Relaxed structures: Ta2AsP

The amount of Se in Ta2AsP was varied, by putting it in place of one P atom in cells of 36 and 20 atoms. In each cell the atoms and the lattice relaxed.

Se substituting for P in Ta2AsP (Imm2), 11.1% Se, relaxed in PBE (VASP):
{"group": "Imm2", "cell": {"a": 10.161, "b": 10.286, "c": 11.607}, "sites": [["As", "2a", 0, 0, 0.4998], ["As", "4c", 0.1683, 0.5, 0.9996], ["As", "4d", 0, 0.3342, 0.4989], ["As", "8e", 0.166, 0.1668, 0.0002], ["P", "4c", 0.1664, 0, 0.2501], ["P", "4d", 0, 0.167, 0.7512], ["P", "8e", 0.1661, 0.3345, 0.2496], ["Se", "2b", 0, 0.5, 0.7515], ["Ta", "2a", 0, 0, 0.088], ["Ta", "2b", 0, 0.5, 0.327], ["Ta", "4c", 0.1667, 0, 0.8278], ["Ta", "4c", 0.1699, 0.5, 0.5849], ["Ta", "4d", 0, 0.1669, 0.3275], ["Ta", "4d", 0, 0.3342, 0.0872], ["Ta", "8e", 0.1661, 0.1671, 0.588], ["Ta", "8e", 0.1717, 0.3299, 0.8291]]}

Se substituting for P in Ta2AsP (Imm2), 20% Se, relaxed in PBE (VASP):
20
Lattice="-3.437 -6.7821 0 6.8734 -3.3908 0 -1.7182 5.0864 5.8111" pbc="T T T"
As 0.006 -6.781 1.936
As 3.43 -6.783 1.936
As -0.006 -3.391 1.929
As 3.437 -3.391 1.945
As 0.006 0 1.929
Ta 1.716 -5.056 2.925
Ta 5.158 -1.725 2.925
Ta -1.719 -5.087 2.968
Ta -1.715 -1.695 2.961
Ta 1.715 -1.696 2.961
P 1.701 -3.397 4.835
P -1.702 0.006 4.835
P -1.737 -3.382 4.85
P 1.737 -0.009 4.85
Se -1.718 3.391 4.859
Ta 0 -1.695 5.734
Ta 3.403 -1.751 5.755
Ta -3.403 -1.64 5.755
Ta 0.037 1.647 5.758
Ta 3.399 1.744 5.758
